Relaxed structures: ZrNbW2N4

Biaxial strain was applied to ZrNbW2N4 in the (001) plane. Positive strain is tensile. Indices refer to the conventional cell of the ordered crystal (Pmm2). The atoms and the rest of the lattice relaxed, so that the only stress is the imposed one.

ZrNbW2N4 (Pmm2), -0.5% biaxial strain in the (001) plane, relaxed in r2SCAN (VASP):
{"group": "Pmm2", "cell": {"a": 2.938, "b": 5.63, "c": 5.131}, "sites": [["N", "2g", 0, 0.2391, 0.015], ["N", "2h", 0.5, 0.2479, 0.4843], ["Nb", "1a", 0, 0, 0.6695], ["W", "1b", 0, 0.5, 0.335], ["W", "1c", 0.5, 0, 0.1665], ["Zr", "1d", 0.5, 0.5, 0.8304]]}

ZrNbW2N4 (Pmm2), -0.5% biaxial strain in the (001) plane, relaxed in PBEsol (VASP):
{"group": "Pmm2", "cell": {"a": 2.93, "b": 5.549, "c": 5.12}, "sites": [["N", "2g", 0, 0.2396, 0.0153], ["N", "2h", 0.5, 0.2483, 0.4842], ["Nb", "1a", 0, 0, 0.6694], ["W", "1b", 0, 0.5, 0.3343], ["W", "1c", 0.5, 0, 0.1664], ["Zr", "1d", 0.5, 0.5, 0.831]]}

ZrNbW2N4 (Pmm2), -1% biaxial strain in the (001) plane, relaxed in r2SCAN (VASP):
{"group": "Pmm2", "cell": {"a": 2.923, "b": 5.602, "c": 5.149}, "sites": [["N", "2g", 0, 0.2393, 0.015], ["N", "2h", 0.5, 0.2481, 0.4845], ["Nb", "1a", 0, 0, 0.6695], ["W", "1b", 0, 0.5, 0.3349], ["W", "1c", 0.5, 0, 0.1665], ["Zr", "1d", 0.5, 0.5, 0.8303]]}

ZrNbW2N4 (Pmm2), -1% biaxial strain in the (001) plane, relaxed in PBEsol (VASP):
{"group": "Pmm2", "cell": {"a": 2.915, "b": 5.521, "c": 5.139}, "sites": [["N", "2g", 0, 0.2398, 0.0152], ["N", "2h", 0.5, 0.2485, 0.4844], ["Nb", "1a", 0, 0, 0.6694], ["W", "1b", 0, 0.5, 0.3342], ["W", "1c", 0.5, 0, 0.1665], ["Zr", "1d", 0.5, 0.5, 0.8308]]}

ZrNbW2N4 (Pmm2), -1.5% biaxial strain in the (001) plane, relaxed in r2SCAN (VASP):
{"group": "Pmm2", "cell": {"a": 2.909, "b": 5.573, "c": 5.167}, "sites": [["N", "2g", 0, 0.2395, 0.0149], ["N", "2h", 0.5, 0.2484, 0.4846], ["Nb", "1a", 0, 0, 0.6695], ["W", "1b", 0, 0.5, 0.3349], ["W", "1c", 0.5, 0, 0.1665], ["Zr", "1d", 0.5, 0.5, 0.8301]]}

ZrNbW2N4 (Pmm2), -1.5% biaxial strain in the (001) plane, relaxed in PBEsol (VASP):
{"group": "Pmm2", "cell": {"a": 2.9, "b": 5.493, "c": 5.157}, "sites": [["N", "2g", 0, 0.2401, 0.0151], ["N", "2h", 0.5, 0.2487, 0.4846], ["Nb", "1a", 0, 0, 0.6694], ["W", "1b", 0, 0.5, 0.3341], ["W", "1c", 0.5, 0, 0.1666], ["Zr", "1d", 0.5, 0.5, 0.8306]]}

ZrNbW2N4 (Pmm2), -1.5% biaxial strain in the (001) plane, other dimensions held, relaxed in r2SCAN (VASP):
{"group": "Pmm2", "cell": {"a": 2.909, "b": 5.573, "c": 5.114}, "sites": [["N", "2g", 0, 0.2396, 0.0146], ["N", "2h", 0.5, 0.2481, 0.4849], ["Nb", "1a", 0, 0, 0.6695], ["W", "1b", 0, 0.5, 0.3347], ["W", "1c", 0.5, 0, 0.1665], ["Zr", "1d", 0.5, 0.5, 0.8303]]}

ZrNbW2N4 (Pmm2), -1.5% biaxial strain in the (001) plane, other dimensions held, relaxed in PBEsol (VASP):
{"group": "Pmm2", "cell": {"a": 2.9, "b": 5.493, "c": 5.102}, "sites": [["N", "2g", 0, 0.2401, 0.0147], ["N", "2h", 0.5, 0.2485, 0.4849], ["Nb", "1a", 0, 0, 0.6695], ["W", "1b", 0, 0.5, 0.3341], ["W", "1c", 0.5, 0, 0.1665], ["Zr", "1d", 0.5, 0.5, 0.8308]]}
